Relaxed structures: Ga

Biaxial strain was applied to pure Ga in the (001) plane. Positive strain is tensile. The atoms and the rest of the lattice relaxed, so that the only stress is the imposed one.

Ga (Cmce), -1.5% biaxial strain in the (001) plane, relaxed in PBEsol (GPAW):
{"group": "Cmce", "cell": {"a": 4.431, "b": 7.532, "c": 4.563}, "sites": [["Ga", "8f", 0, 0.1561, 0.0836]]}

Ga (Cmce), -3% biaxial strain in the (001) plane, relaxed in PBEsol (GPAW):
{"group": "Cmce", "cell": {"a": 4.363, "b": 7.417, "c": 4.625}, "sites": [["Ga", "8f", 0, 0.1565, 0.0855]]}

Ga (Cmce), -4.5% biaxial strain in the (001) plane, relaxed in PBEsol (GPAW) (doubtful):
{"group": "Cmce", "cell": {"a": 4.296, "b": 7.303, "c": 4.713}, "sites": [["Ga", "8f", 0, 0.1572, 0.0873]]}

Ga (Cmce), -4.5% biaxial strain in the (001) plane, other dimensions held, relaxed in PBEsol (GPAW):
{"group": "Cmce", "cell": {"a": 4.296, "b": 7.303, "c": 4.512}, "sites": [["Ga", "8f", 0, 0.156, 0.0859]]}
